Relaxed structures from a DFT study of Ba on Zr's site in ZrO2 (P42/nmc)

They can include metastable forms and reference structures, such as a clean host or a free molecule. Learned potentials proposed many of the starting structures, and made any amorphous part.

A periodic cell (BaO40Zr19, charge -2), relaxed in r2SCAN:
60
Lattice="3.6008 7.2017 -5.2272 3.6008 7.2017 5.2272 7.2017 -3.6008 -5.2272" pbc="T T T"
O 9.894 2.457 -8.146
O 8.219 4.556 -7.591
Zr 6.377 4.503 -6.497
Zr 9.91 4.524 -6.456
O 6.509 2.663 -5.596
O 9.722 2.714 -5.566
O 6.374 6.329 -5.47
O 9.856 6.34 -5.501
O 13.602 9.804 -5.486
O 8.093 8.13 -5.022
O 8.133 0.837 -4.93
O 4.778 4.453 -4.906
O 8.095 4.538 -4.934
O 11.475 8.157 -4.936
Zr 8.098 -0.991 -3.952
Zr 8.133 6.355 -3.956
Zr 8.138 9.916 -3.962
Zr 8.113 2.687 -3.947
Zr 4.495 6.253 -3.945
Zr 11.675 6.357 -3.909
Zr 11.726 9.892 -3.897
Zr 4.415 2.709 -3.831
O 9.942 10.197 -2.967
O 6.318 -0.682 -2.889
O 6.295 2.69 -2.939
O 9.931 2.708 -2.918
O 6.323 6.134 -2.93
O 9.91 6.097 -2.87
O 6.307 10.068 -2.931
O 2.62 2.695 -2.786
O 4.226 8.082 -2.568
O 8.417 8.142 -2.568
O 11.617 8.067 -2.36
O 4.47 1.023 -2.335
O 8.116 1.034 -2.307
O 4.481 4.407 -2.295
O 8.119 4.376 -2.324
O 8.151 11.817 -2.287
Zr 6.326 4.479 -1.384
Zr 6.319 11.715 -1.388
Zr 2.714 0.885 -1.287
Zr 6.286 0.953 -1.348
Zr 9.942 4.416 -1.348
Zr 2.657 4.476 -1.257
Ba 6.318 8.102 -1.288
Zr 9.927 8.031 -1.224
O 6.18 2.777 -0.295
O 9.97 6.225 -0.262
O 2.656 2.646 -0.239
O 6.317 5.995 -0.024
O 6.29 10.208 -0.02
O 0.925 0.834 0.2
O 8.298 4.431 0.265
O 4.231 4.533 0.329
O 4.338 8.091 0.353
O 8.289 8.098 0.354
Zr 8.151 6.223 1.314
Zr 4.611 6.278 1.389
O 6.405 6.316 2.435
O 4.552 7.989 2.887

A periodic cell (BaO40Zr19), relaxed in r2SCAN:
60
Lattice="3.6008 7.2017 -5.2272 3.6008 7.2017 5.2272 7.2017 -3.6008 -5.2272" pbc="T T T"
O 9.956 2.492 -8.165
O 8.12 4.426 -7.694
Zr 6.325 4.448 -6.465
Zr 9.899 4.517 -6.514
O 9.665 2.708 -5.603
O 6.523 2.649 -5.517
O 6.324 6.253 -5.491
O 9.802 6.308 -5.456
O 13.545 9.793 -5.478
O 4.681 4.409 -5.002
O 8.087 4.487 -5.037
O 8.085 0.768 -4.9
O 11.418 8.137 -4.907
O 7.881 8.078 -4.719
Zr 4.579 6.208 -3.965
Zr 8.122 6.176 -4.008
Zr 8.04 -1.089 -3.886
Zr 8.12 2.648 -3.942
Zr 11.665 6.323 -3.898
Zr 11.836 9.825 -3.924
Zr 4.442 2.67 -3.814
O 6.317 2.699 -2.911
O 9.965 2.712 -2.924
O 6.348 6.101 -2.911
O 6.243 10.094 -2.936
O 9.877 10.052 -2.888
O 6.272 -0.792 -2.8
O 2.628 2.688 -2.807
O 9.761 6.396 -2.735
O 4.3 8.043 -2.547
O 4.511 4.407 -2.381
O 8.145 4.399 -2.421
O 8.874 9.046 -2.445
O 8.168 11.779 -2.412
O 8.12 1.054 -2.28
O 11.664 8.119 -2.343
O 4.49 1.09 -2.192
Zr 6.335 4.45 -1.372
Zr 9.902 4.366 -1.356
Ba 6.51 8.108 -1.383
Zr 6.375 11.673 -1.397
Zr 2.692 0.881 -1.266
Zr 6.332 0.932 -1.316
Zr 2.718 4.514 -1.341
Zr 10.101 7.931 -1.035
O 2.7 2.708 -0.267
O 6.059 2.742 -0.288
O 9.949 6.096 -0.144
O 6.372 6.032 -0.042
O 6.219 10.169 -0.033
O 0.982 0.8 0.197
O 8.181 4.342 0.171
O 4.29 4.658 0.184
O 4.364 8.103 0.266
O 8.347 8.036 0.399
Zr 4.357 2.85 1.102
Zr 8.102 6.125 1.285
Zr 4.627 6.349 1.35
O 6.387 6.414 2.432
O 4.48 8.138 2.85

A periodic cell (BaO40Zr19, charge -1, atomic moments summing to 0.9 μB), relaxed in r2SCAN:
60
Lattice="3.6008 7.2017 -5.2272 3.6008 7.2017 5.2272 7.2017 -3.6008 -5.2272" pbc="T T T"
O 9.947 2.471 -8.153
O 8.2 4.525 -7.656
Zr 6.348 4.445 -6.515
Zr 9.919 4.519 -6.493
O 6.558 2.658 -5.59
O 9.699 2.707 -5.589
O 6.322 6.251 -5.498
O 9.821 6.319 -5.481
O 13.585 9.798 -5.483
O 4.703 4.397 -4.979
O 8.102 4.497 -5.017
O 8.085 0.79 -4.91
O 11.439 8.144 -4.918
O 7.917 8.065 -4.794
Zr 8.123 2.645 -3.954
Zr 4.556 6.206 -3.971
Zr 8.12 6.192 -3.996
Zr 8.05 9.975 -4.017
Zr 8.077 -1.063 -3.938
Zr 11.67 6.33 -3.882
Zr 11.817 9.836 -3.908
Zr 4.418 2.673 -3.805
O 6.309 2.711 -2.961
O 9.968 10.226 -3.032
O 6.314 -0.72 -2.853
O 9.961 2.739 -2.929
O 6.341 6.12 -2.92
O 6.24 10.099 -2.921
O 2.624 2.7 -2.775
O 9.816 6.315 -2.794
O 4.271 8.053 -2.571
O 8.135 4.411 -2.401
O 8.152 11.804 -2.356
O 8.134 1.11 -2.273
O 4.503 4.411 -2.344
O 11.652 8.106 -2.344
O 8.57 8.74 -2.349
O 4.489 1.082 -2.213
Zr 6.335 4.447 -1.376
Zr 9.914 4.374 -1.363
Zr 6.361 11.675 -1.376
Zr 2.708 0.874 -1.257
Zr 6.337 0.927 -1.341
Zr 2.706 4.483 -1.291
Ba 6.399 8.104 -1.32
Zr 10.023 7.965 -1.117
O 6.046 2.731 -0.341
O 2.68 2.68 -0.234
O 9.94 6.132 -0.198
O 6.361 6.007 -0.041
O 6.225 10.178 -0.004
O 0.966 0.8 0.188
O 8.217 4.354 0.189
O 4.274 4.603 0.258
O 4.354 8.099 0.302
O 8.321 8.058 0.416
Zr 8.131 6.145 1.286
Zr 4.623 6.31 1.365
O 6.394 6.392 2.424
O 4.509 8.115 2.862

A periodic cell (BaO40Zr19), relaxed in r2SCAN:
60
Lattice="3.6008 7.2017 -5.2272 3.6008 7.2017 5.2272 7.2017 -3.6008 -5.2272" pbc="T T T"
O 9.873 2.384 -8.198
O 8.194 4.488 -7.616
Zr 6.392 4.468 -6.578
Zr 9.88 4.575 -6.455
O 9.749 2.705 -5.595
O 6.418 2.671 -5.528
O 13.62 9.813 -5.529
O 6.201 6.224 -5.423
O 9.807 6.366 -5.384
O 11.818 7.919 -5.11
O 8.085 0.87 -5.02
O 4.69 4.389 -4.982
O 8.07 4.547 -4.98
O 7.876 8.092 -4.95
Zr 8.076 -0.927 -3.988
Zr 8.075 2.711 -4.021
Zr 11.721 9.726 -3.978
Zr 7.987 6.336 -3.882
Zr 4.456 6.389 -3.902
Zr 8.16 9.863 -3.938
Zr 11.491 6.231 -3.802
Zr 4.562 2.538 -3.703
O 9.885 2.664 -2.963
O 6.302 10.083 -2.984
O 9.966 10.054 -2.926
O 6.29 -0.807 -2.807
O 6.371 2.666 -2.832
O 9.79 6.12 -2.769
O 6.226 6.16 -2.82
O 4.227 8.032 -2.556
O 8.054 0.92 -2.48
O 8.342 8.132 -2.526
O 11.597 7.982 -2.435
O 8.178 11.826 -2.391
O 4.464 4.273 -2.309
O 8.058 4.404 -2.33
O 4.51 1.009 -2.233
Zr 6.247 11.863 -1.607
Zr 6.338 0.861 -1.351
Zr 2.649 0.84 -1.289
Zr 6.26 4.437 -1.309
Zr 9.858 4.447 -1.316
Zr 2.649 4.508 -1.315
Zr 9.896 8.037 -1.228
Ba 6.295 8.274 -1.162
O 2.546 2.679 -0.405
O 6.285 2.612 -0.22
O 9.938 6.211 -0.216
O 7.265 10.603 -0.203
O 6.328 6.037 -0.024
O 0.924 0.873 0.204
O 4.345 4.47 0.246
O 8.241 4.345 0.259
O 4.277 8.079 0.321
O 8.323 8.008 0.39
Zr 8.144 6.129 1.296
Zr 4.633 6.242 1.341
O 6.206 9.67 2.112
O 6.41 6.342 2.448
O 4.452 7.984 2.874

A periodic cell (BaO96Zr47, charge -2), relaxed in r2SCAN:
144
Lattice="0 -7.2017 10.4544 7.2017 -10.8025 0 7.2017 10.8025 0" pbc="T T T"
O 4.518 -6.308 0.25
O 4.522 -2.715 0.25
O 0.949 0.88 0.154
O 4.451 0.886 0.156
O 8.085 8.088 0.246
O 8.07 -6.312 0.268
O 8.115 -2.712 0.296
O 11.675 -2.715 0.297
O 8.114 0.894 0.275
O 11.683 0.897 0.275
O 4.528 4.493 0.264
O 8.08 4.501 0.252
Zr 8.063 -8.144 1.261
Zr 4.507 -4.507 1.3
Zr 8.112 -4.521 1.327
Zr 11.694 -4.52 1.331
Zr 0.859 -0.893 1.265
Zr 4.544 -0.891 1.263
Zr 8.125 -0.914 1.315
Zr 11.676 -0.914 1.315
Zr 4.536 2.66 1.265
Zr 8.113 2.711 1.299
Zr 11.691 2.708 1.297
Zr 8.098 6.298 1.302
O 9.899 -7.958 2.234
O 2.702 -1.056 2.224
O 6.262 -7.941 2.299
O 2.703 -4.474 2.305
O 6.3 -4.504 2.324
O 6.343 -1.07 2.311
O 13.463 -1.088 2.297
O 9.906 2.691 2.336
O 6.335 2.881 2.288
O 6.306 6.295 2.325
O 9.9 -4.537 2.365
O 9.899 -0.898 2.38
O 7.804 -9.916 2.628
O 4.799 0.898 2.628
O 8.092 -6.271 2.914
O 4.462 -6.245 2.865
O 8.145 -2.77 2.905
O 11.658 -2.772 2.905
O 0.894 -2.742 2.901
O 4.512 -2.736 2.895
O 8.092 0.905 2.858
O 11.711 0.889 2.859
O 4.503 4.536 2.917
O 8.146 4.553 2.863
Zr 6.254 -9.913 3.93
Zr 2.7 -6.272 3.914
Zr 6.279 -6.308 3.91
Zr 9.897 -6.315 3.876
Zr 2.706 -2.709 3.858
Zr 6.318 -2.719 3.913
Zr 13.489 -2.713 3.914
Ba 2.702 0.894 3.921
Zr 6.349 0.879 3.933
Zr 9.901 0.879 3.938
Zr 6.322 4.493 3.908
Zr 9.903 -2.763 3.959
O 6.135 -11.702 4.909
O 6.163 -8.122 4.911
O 6.303 -4.513 4.935
O 13.497 -4.51 4.931
O 2.697 -4.438 4.949
O 6.439 -0.908 4.925
O 9.904 -0.945 4.948
O 6.461 2.676 4.897
O 9.892 2.723 4.914
O 9.904 -4.596 4.998
O 9.906 -7.836 5.231
O 2.697 -1.195 5.223
O 7.888 -13.489 5.532
O 4.388 -9.909 5.503
O 4.465 -6.275 5.47
O 7.899 -6.332 5.537
O 11.918 -6.337 5.54
O 8.142 -2.753 5.518
O 11.658 -2.753 5.518
O 4.697 -2.695 5.52
O 8.207 0.881 5.501
O 8.134 4.534 5.468
O 7.911 -9.918 5.585
O 4.694 0.889 5.587
Zr 4.499 -8.088 6.495
Zr 0.886 -4.483 6.506
Zr 4.516 -4.487 6.51
Zr 8.096 -4.548 6.535
Zr 11.714 -4.549 6.528
Zr 8.107 -0.928 6.516
Zr 11.704 -0.924 6.51
Zr 8.104 2.715 6.484
Zr 8.142 -11.724 6.593
Zr 8.131 -8.103 6.585
Zr 11.661 -8.104 6.595
Zr 4.483 -0.928 6.579
O 2.701 -8.093 7.528
O 2.701 -4.498 7.527
O 6.286 -11.736 7.566
O 6.284 -8.099 7.559
O 6.301 -4.51 7.571
O 9.904 -4.536 7.578
O 13.505 -4.508 7.571
O 6.319 -0.932 7.573
O 9.903 -0.938 7.564
O 6.323 2.706 7.552
O 9.914 -11.633 7.686
O 9.895 -8.185 7.696
O 0.897 -6.301 8.044
O 4.506 -6.302 8.046
O 8.126 -13.489 8.118
O 4.498 -9.919 8.091
O 8.115 -6.331 8.122
O 11.684 -6.339 8.124
O 4.487 -2.695 8.111
O 8.103 -2.727 8.114
O 11.705 -2.727 8.113
O 8.108 0.883 8.09
O 8.087 -9.922 8.165
O 4.52 0.903 8.165
Zr 6.304 -13.507 9.146
Zr 2.701 -9.919 9.125
Zr 6.278 -9.917 9.145
Zr 2.7 -6.321 9.092
Zr 6.277 -6.317 9.104
Zr 13.528 -6.323 9.099
Zr 9.906 -2.701 9.118
Zr 6.33 0.888 9.14
Zr 9.907 -9.921 9.201
Zr 9.9 -6.309 9.2
Zr 2.706 -2.709 9.18
Zr 6.305 -2.701 9.151
O 2.705 -8.124 10.112
O 2.697 -4.511 10.131
O 6.314 -15.34 10.161
O 6.305 -11.709 10.171
O 9.9 -11.738 10.25
O 6.297 -8.095 10.17
O 9.901 -8.104 10.245
O 13.501 -8.098 10.167
O 6.293 -4.534 10.161
O 9.893 -4.491 10.185
O 6.293 -0.902 10.173
O 9.904 -0.911 10.166

A periodic cell (BaO96Zr47), relaxed in r2SCAN:
144
Lattice="0 -7.2017 10.4544 7.2017 -10.8025 0 7.2017 10.8025 0" pbc="T T T"
O 8.064 -6.317 0.231
O 0.922 0.88 0.188
O 4.47 0.91 0.2
O 8.114 4.516 0.249
O 4.515 -6.292 0.258
O 4.526 -2.685 0.279
O 8.095 -2.69 0.279
O 11.671 -2.711 0.31
O 8.12 0.919 0.251
O 11.662 0.901 0.276
O 4.497 4.504 0.251
O 8.09 8.114 0.29
Zr 8.051 -8.142 1.27
Zr 4.491 -4.485 1.304
Zr 8.051 -4.501 1.273
Zr 11.744 -4.512 1.329
Zr 4.544 -0.851 1.343
Zr 8.113 -0.892 1.292
Zr 11.71 -0.912 1.304
Zr 4.538 2.692 1.285
Zr 8.13 2.717 1.295
Zr 11.682 2.707 1.296
Zr 8.124 6.309 1.317
Zr 0.891 -0.869 1.356
O 6.249 -7.997 2.343
O 9.885 -7.897 2.284
O 9.877 -4.548 2.32
O 6.262 -4.448 2.332
O 2.718 -0.95 2.336
O 9.903 -0.899 2.335
O 9.909 2.687 2.347
O 6.345 2.91 2.283
O 2.713 -4.463 2.354
O 6.364 -1.043 2.358
O 13.467 -1.03 2.362
O 6.353 6.333 2.36
O 7.878 -9.884 2.696
O 4.794 0.928 2.696
O 8.003 -6.234 2.797
O 4.464 -6.256 2.866
O 8.161 -2.786 2.895
O 11.672 -2.791 2.912
O 0.911 -2.69 2.922
O 4.515 -2.692 2.921
O 8.098 0.921 2.857
O 11.71 0.889 2.878
O 4.537 4.62 2.876
O 8.171 4.556 2.857
Zr 9.814 -6.141 3.682
Zr 6.274 -9.936 3.934
Zr 6.24 -6.365 3.879
Zr 2.702 -6.235 3.939
Zr 6.352 -2.774 3.914
Zr 2.714 -2.683 3.885
Zr 13.491 -2.737 3.942
Zr 9.905 0.902 3.914
Zr 6.357 4.464 3.861
Zr 9.909 -2.701 3.951
Zr 6.373 0.819 3.976
Ba 2.742 1.057 4.08
O 6.183 -11.708 4.947
O 6.51 -4.627 4.931
O 9.917 -0.911 4.939
O 6.464 2.658 4.937
O 9.909 2.736 4.944
O 6.234 -8.102 4.999
O 10.007 -4.555 4.971
O 13.386 -4.576 4.984
O 2.701 -4.436 4.997
O 6.511 -0.978 4.95
O 10.911 -7.41 5.07
O 2.718 -1.176 5.229
O 8.322 -6.54 5.411
O 7.879 -13.538 5.539
O 4.424 -9.884 5.505
O 11.918 -6.424 5.495
O 4.487 -6.275 5.472
O 4.757 -2.783 5.524
O 8.217 -2.799 5.54
O 11.686 -2.697 5.53
O 8.216 0.87 5.525
O 8.138 4.529 5.465
O 7.906 -9.94 5.591
O 4.782 0.774 5.629
Zr 4.445 -8.083 6.507
Zr 8.135 -4.644 6.477
Zr 8.122 -0.965 6.543
Zr 11.712 -0.87 6.527
Zr 8.147 2.705 6.464
Zr 8.114 -11.766 6.592
Zr 0.889 -4.512 6.553
Zr 4.498 -4.527 6.58
Zr 11.7 -4.424 6.561
Zr 4.497 -1.033 6.591
Zr 7.941 -8.173 6.665
Zr 11.842 -8.3 6.765
O 9.877 -8.399 7.363
O 6.342 -4.59 7.546
O 6.266 -11.796 7.599
O 2.692 -8.121 7.584
O 6.189 -8.124 7.648
O 9.911 -4.651 7.569
O 13.487 -4.556 7.6
O 2.698 -4.496 7.577
O 6.328 -0.983 7.607
O 9.933 -1.019 7.575
O 9.919 -11.655 7.684
O 6.46 2.638 7.662
O 8.116 -13.513 8.109
O 4.48 -9.965 8.108
O 11.704 -6.494 8.132
O 8.103 -6.436 8.09
O 0.908 -6.277 8.07
O 4.482 -6.291 8.08
O 8.117 -2.784 8.116
O 11.692 -2.844 8.117
O 4.499 -2.743 8.117
O 8.147 0.773 8.137
O 8.024 -9.937 8.174
O 4.571 0.912 8.216
Zr 2.688 -6.307 9.149
Zr 6.272 -6.294 9.143
Zr 13.535 -6.326 9.146
Zr 6.329 -2.692 9.148
Zr 9.894 -2.666 9.145
Zr 6.305 -13.518 9.154
Zr 2.709 -9.888 9.171
Zr 6.244 -9.9 9.204
Zr 9.878 -9.938 9.164
Zr 9.914 -6.258 9.171
Zr 2.696 -2.705 9.205
Zr 6.394 0.888 9.219
O 9.884 -8.1 10.107
O 6.298 -15.34 10.197
O 6.304 -11.713 10.196
O 9.864 -11.719 10.233
O 2.709 -8.108 10.185
O 6.303 -8.076 10.219
O 13.483 -8.099 10.23
O 2.681 -4.512 10.184
O 6.293 -4.51 10.167
O 9.906 -4.483 10.184
O 6.305 -0.917 10.224
O 9.91 -0.891 10.199

A periodic cell (BaO96Zr47, charge -1, atomic moments summing to 0.9 μB), relaxed in r2SCAN:
144
Lattice="0 -7.2017 10.4544 7.2017 -10.8025 0 7.2017 10.8025 0" pbc="T T T"
O 4.494 -6.352 0.248
O 4.494 -2.809 0.21
O 0.971 0.858 0.155
O 4.475 4.573 0.241
O 8.062 -6.34 0.258
O 8.027 -2.702 0.31
O 11.646 -2.706 0.298
O 4.378 0.839 0.334
O 8.017 0.887 0.284
O 11.659 0.872 0.272
O 8.03 4.46 0.256
O 8.09 8.07 0.251
Zr 4.489 -1.055 1.187
Zr 4.447 2.736 1.187
Zr 8.045 -8.175 1.253
Zr 4.479 -4.584 1.319
Zr 8.072 -4.546 1.303
Zr 0.845 -0.922 1.277
Zr 11.647 -0.922 1.338
Zr 8.181 2.677 1.302
Zr 11.714 2.666 1.299
Zr 8.073 6.271 1.297
Zr 11.665 -4.487 1.366
Zr 8.044 -0.925 1.352
O 9.834 -7.905 2.23
O 2.704 -1.052 2.231
O 6.319 3.024 2.214
O 6.268 -7.951 2.317
O 2.68 -4.49 2.314
O 6.273 -4.471 2.327
O 13.452 -1.067 2.308
O 9.934 2.713 2.343
O 6.287 6.326 2.345
O 9.841 -4.444 2.371
O 6.204 -0.833 2.38
O 9.857 -0.848 2.379
O 7.835 -9.922 2.637
O 4.963 1.528 2.84
O 4.462 -6.234 2.885
O 8.063 -6.205 2.917
O 0.889 -2.717 2.894
O 4.496 -2.724 2.86
O 11.635 -2.725 2.913
O 8.067 -2.631 2.91
O 11.721 0.89 2.864
O 8.095 0.989 2.878
O 8.124 4.54 2.87
O 4.46 4.612 2.917
Zr 6.284 -9.922 3.933
Zr 2.68 -6.278 3.934
Zr 6.274 -6.323 3.929
Zr 9.864 -6.31 3.888
Zr 6.266 -2.754 3.926
Zr 2.686 -2.711 3.88
Zr 13.481 -2.707 3.915
Ba 2.787 0.9 3.867
Zr 9.923 0.875 3.945
Zr 6.286 4.513 3.933
Zr 9.86 -2.759 3.963
Zr 6.448 0.823 4.082
O 6.168 -11.701 4.931
O 6.184 -8.134 4.929
O 6.29 -4.52 4.945
O 6.516 2.703 4.904
O 9.856 2.709 4.926
O 9.919 -4.591 5.003
O 13.481 -4.493 4.954
O 2.702 -4.449 4.955
O 6.423 -0.982 5.008
O 9.888 -0.936 4.958
O 9.911 -7.848 5.225
O 2.71 -1.165 5.205
O 7.928 -13.496 5.51
O 4.391 -9.913 5.497
O 7.965 -9.919 5.549
O 4.458 -6.301 5.505
O 7.916 -6.337 5.533
O 11.921 -6.345 5.549
O 8.166 -2.78 5.525
O 4.647 -2.726 5.509
O 11.649 -2.741 5.518
O 8.159 0.85 5.52
O 8.145 4.553 5.48
O 4.731 0.87 5.614
Zr 4.506 -8.113 6.526
Zr 0.897 -4.477 6.52
Zr 4.509 -4.508 6.538
Zr 11.719 -4.54 6.529
Zr 11.707 -0.923 6.516
Zr 8.108 2.732 6.491
Zr 8.149 -11.723 6.57
Zr 8.132 -8.118 6.574
Zr 11.663 -8.11 6.603
Zr 8.101 -4.563 6.552
Zr 4.482 -0.959 6.59
Zr 8.102 -0.973 6.553
O 2.704 -8.107 7.537
O 2.697 -4.514 7.543
O 6.294 -11.736 7.566
O 6.294 -8.12 7.571
O 6.307 -4.523 7.568
O 9.909 -4.54 7.59
O 13.511 -4.524 7.585
O 9.91 -0.952 7.578
O 6.309 -0.943 7.612
O 6.319 2.698 7.562
O 9.914 -11.665 7.69
O 9.895 -8.177 7.702
O 8.116 -13.503 8.104
O 4.497 -9.934 8.083
O 8.095 -9.937 8.149
O 11.685 -6.35 8.128
O 0.904 -6.332 8.054
O 4.513 -6.323 8.121
O 8.111 -6.34 8.132
O 4.481 -2.714 8.103
O 8.097 -2.727 8.118
O 11.708 -2.739 8.115
O 8.101 0.862 8.093
O 4.506 0.896 8.183
Zr 6.31 -13.544 9.138
Zr 2.689 -9.976 9.11
Zr 6.293 -9.963 9.127
Zr 2.703 -6.357 9.119
Zr 13.532 -6.353 9.095
Zr 6.301 -6.336 9.142
Zr 9.906 -2.738 9.119
Zr 6.329 0.873 9.15
Zr 9.902 -9.918 9.208
Zr 9.905 -6.344 9.188
Zr 2.696 -2.688 9.17
Zr 6.293 -2.701 9.159
O 2.727 -8.183 10.107
O 2.733 -4.51 10.124
O 6.157 -4.536 10.126
O 6.298 -15.372 10.174
O 6.302 -11.755 10.166
O 9.824 -11.717 10.25
O 6.23 -8.143 10.183
O 13.507 -8.112 10.178
O 9.847 -4.529 10.2
O 9.862 -0.962 10.174
O 6.295 -0.901 10.201
O 9.836 -8.11 10.261

A periodic cell (BaO40Zr19, charge -1, atomic moments summing to 0.9 μB), relaxed in r2SCAN:
60
Lattice="3.6008 7.2017 -5.2272 3.6008 7.2017 5.2272 7.2017 -3.6008 -5.2272" pbc="T T T"
O 9.863 2.45 -8.169
O 8.162 4.509 -7.589
Zr 6.338 4.524 -6.533
Zr 9.867 4.572 -6.464
O 9.824 2.73 -5.564
O 6.4 2.7 -5.538
O 6.344 6.339 -5.472
O 13.649 9.852 -5.52
O 9.832 6.373 -5.447
O 8.113 0.91 -4.99
O 8.084 4.544 -4.956
O 8.039 8.144 -5.031
O 11.711 8.054 -5.029
O 4.832 4.53 -4.841
Zr 8.049 -0.885 -3.962
Zr 8.071 2.728 -3.977
Zr 8.109 9.904 -3.968
Zr 4.429 6.412 -3.94
Zr 8.018 6.363 -3.928
Zr 11.675 9.839 -3.928
Zr 4.506 2.662 -3.815
Zr 11.536 6.321 -3.841
O 2.594 2.587 -2.982
O 6.291 10.095 -2.992
O 6.34 2.691 -2.873
O 9.858 2.701 -2.931
O 6.229 6.171 -2.896
O 9.91 10.088 -2.91
O 6.262 -0.754 -2.845
O 9.835 6.13 -2.836
O 4.196 8.091 -2.571
O 8.339 8.114 -2.58
O 8.045 0.925 -2.407
O 11.589 8.044 -2.387
O 4.482 1.023 -2.327
O 4.447 4.3 -2.273
O 8.059 4.458 -2.314
O 8.142 11.872 -2.321
Zr 6.241 11.826 -1.497
Zr 2.664 0.917 -1.33
Zr 6.265 0.929 -1.342
Zr 2.637 4.521 -1.301
Zr 6.251 4.482 -1.337
Zr 9.871 4.483 -1.329
Zr 9.87 8.095 -1.25
Ba 6.279 8.191 -1.247
O 2.634 2.702 -0.332
O 9.967 6.27 -0.261
O 6.298 2.72 -0.239
O 6.886 10.379 -0.218
O 6.309 6.037 -0.031
O 0.944 0.923 0.198
O 8.298 4.417 0.288
O 4.332 4.51 0.289
O 4.32 8.138 0.339
O 8.293 8.053 0.351
Zr 8.111 6.224 1.306
Zr 4.566 6.288 1.35
O 6.371 6.355 2.424
O 4.472 7.998 2.881

A periodic cell (BaO40Zr19), relaxed in HSE06:
60
Lattice="3.6008 7.2017 -5.2272 3.6008 7.2017 5.2272 7.2017 -3.6008 -5.2272" pbc="T T T"
O 9.873 2.361 -8.221
O 8.196 4.507 -7.599
Zr 6.4 4.473 -6.572
Zr 9.877 4.577 -6.445
O 9.725 2.71 -5.616
O 13.628 9.816 -5.552
O 6.438 2.676 -5.545
O 6.202 6.229 -5.439
O 9.807 6.37 -5.398
O 11.805 7.926 -5.095
O 8.08 0.872 -5.007
O 4.674 4.363 -4.972
O 8.069 4.555 -4.962
O 7.863 8.097 -4.935
Zr 8.077 -0.92 -3.995
Zr 8.072 2.713 -4.024
Zr 11.718 9.721 -3.981
Zr 7.985 6.343 -3.884
Zr 4.451 6.393 -3.914
Zr 8.162 9.863 -3.937
Zr 11.486 6.234 -3.801
Zr 4.55 2.536 -3.694
O 9.886 2.648 -2.982
O 6.305 10.079 -2.987
O 9.969 10.068 -2.938
O 6.297 -0.795 -2.823
O 6.372 2.659 -2.847
O 9.785 6.104 -2.787
O 6.22 6.152 -2.838
O 8.061 0.919 -2.47
O 4.215 8.016 -2.549
O 8.356 8.134 -2.521
O 11.588 7.976 -2.421
O 8.189 11.841 -2.38
O 4.458 4.252 -2.285
O 8.054 4.396 -2.31
O 4.511 1.026 -2.215
Zr 6.254 11.865 -1.616
Zr 6.346 0.865 -1.357
Zr 2.645 0.844 -1.286
Zr 6.254 4.426 -1.314
Zr 2.645 4.511 -1.312
Zr 9.854 4.455 -1.316
Zr 9.893 8.045 -1.219
Ba 6.314 8.256 -1.177
O 2.533 2.685 -0.418
O 6.283 2.614 -0.228
O 9.942 6.214 -0.227
O 7.282 10.627 -0.193
O 6.33 6.018 -0.026
O 0.931 0.878 0.218
O 8.261 4.342 0.279
O 4.333 4.472 0.264
O 4.285 8.078 0.324
O 8.318 8.008 0.399
Zr 8.152 6.128 1.294
Zr 4.646 6.237 1.353
O 6.193 9.659 2.1
O 6.421 6.356 2.438
O 4.448 7.977 2.885

A periodic cell (BaO40Zr19, charge -1, net moment 1 μB), relaxed in HSE06:
60
Lattice="3.6008 7.2017 -5.2272 3.6008 7.2017 5.2272 7.2017 -3.6008 -5.2272" pbc="T T T"
O 9.947 2.454 -8.17
O 8.199 4.525 -7.642
Zr 6.345 4.444 -6.514
Zr 9.913 4.517 -6.492
O 6.573 2.662 -5.594
O 9.697 2.704 -5.603
O 6.329 6.248 -5.511
O 9.816 6.318 -5.494
O 13.586 9.793 -5.497
O 4.716 4.399 -4.96
O 8.103 4.496 -5.003
O 8.083 0.791 -4.901
O 11.422 8.147 -4.895
O 7.914 8.065 -4.789
Zr 8.125 2.647 -3.951
Zr 4.557 6.204 -3.973
Zr 8.124 6.195 -4.005
Zr 8.036 9.975 -4.027
Zr 8.069 -1.064 -3.938
Zr 11.669 6.331 -3.883
Zr 11.816 9.833 -3.905
Zr 4.422 2.675 -3.804
O 6.311 2.709 -2.969
O 9.942 10.21 -3.035
O 6.311 -0.712 -2.865
O 9.96 2.74 -2.936
O 6.345 6.12 -2.93
O 6.234 10.099 -2.931
O 2.626 2.697 -2.792
O 9.815 6.322 -2.808
O 4.254 8.059 -2.565
O 8.139 4.411 -2.385
O 8.6 8.771 -2.361
O 8.129 1.112 -2.257
O 4.509 4.409 -2.332
O 11.662 8.101 -2.327
O 8.152 11.804 -2.344
O 4.488 1.081 -2.208
Zr 6.341 4.441 -1.376
Zr 9.916 4.375 -1.359
Zr 6.358 11.674 -1.382
Zr 2.707 0.872 -1.26
Zr 6.332 0.928 -1.336
Zr 2.714 4.483 -1.292
Ba 6.41 8.106 -1.323
Zr 10.038 7.977 -1.112
O 6.04 2.735 -0.35
O 2.678 2.676 -0.248
O 9.944 6.136 -0.209
O 6.359 5.99 -0.046
O 6.221 10.19 -0.016
O 0.975 0.796 0.202
O 8.228 4.349 0.212
O 4.256 4.6 0.273
O 4.35 8.095 0.316
O 8.319 8.061 0.412
Zr 8.131 6.15 1.287
Zr 4.618 6.308 1.368
O 6.396 6.396 2.408
O 4.507 8.11 2.875
